Crystal record: K3Sr3P2Sb (P-62m)

K3Sr3P2Sb was modelled from Na3Sr3P2Sb (P-62m) by replacing Na by K.

Method
VASP relaxed the cell in r2SCAN, with PBE PAW potentials (P, K_sv, Sr_sv, Sb), a 520 eV cutoff, Gaussian smearing of 0.02 eV. That geometry also served for G0W0@HSE06 (VASP). A copy was also relaxed with PBEsol (VASP) and the machine-learned potential PET-OMAD-S.

Computing times, on virtual CPUs of a shared Intel Xeon server
Method | k-points | One run
r2SCAN (VASP) | 4×4×6 | not given
PBEsol (VASP) | 4×4×6 | not given
SCAN (GPAW) | 4×4×6 | 10 min on 4 CPUs
mBEEF (VASP) | 4×4×6 | not given
HSE06 (VASP) | 2×2×3 | not given
G0W0@HSE06 (VASP) | 2×2×3 | not given
evGW0@r2SCAN (VASP) | 2×2×3 | not given
PET-OMAD-S | n/a | under 1 s on 1 CPU
One run is the wall time to compute the 9-atom cell from scratch, at fixed geometry with those k-points, plus any analysis of its bands, orbitals and charges, which differs between methods.

A machine-learned potential finds that this structure, once disturbed, distorts and gains at least 66 meV per atom. The G0W0@HSE06 gap is rough, as its basis and k-mesh aren't fully converged. Spin-orbit coupling is left out of the properties listed below, though the crystal holds Sb. The formation energy's elemental references include orthorhombic P.

Structure
Hexagonal, P-62m (No. 189), with a = 8.414 Å, c = 4.842 Å
K 3f (0, 0.7368, 0)
P 2c (1/3, 2/3, 0)
Sr 3g (0, 0.4196, 1/2)
Sb 1b (0, 0, 1/2)

Stability
At 0 K, PBEsol finds it unstable, with imaginary vibration at the zone centre (down to 76i cm⁻¹).

Properties
Property | r2SCAN | G0W0@HSE06 | PBEsol | PET-OMAD-S
Band gap (eV) | 0.74 | 1.27 | 0.31 | n/a
Formation energy (eV/atom) | −0.730 | n/a | −0.565 | −0.585
Volume per atom (Å³) | 32.98 | n/a | 31.95 | 31.82
Bulk modulus (GPa) | n/a | n/a | 29 | 30
Harmonic-mean electron mass (m_e) | 0.179 | n/a | 0.126 | n/a
Shear modulus (GPa) | n/a | n/a | 8 | 7

In r2SCAN the gap is direct; the valence edge is mainly Sb p; the conduction edge is mainly Sr s, Sr d and P s. The self-consistent evGW0@r2SCAN in the program VASP gives a band gap of 1.32 eV.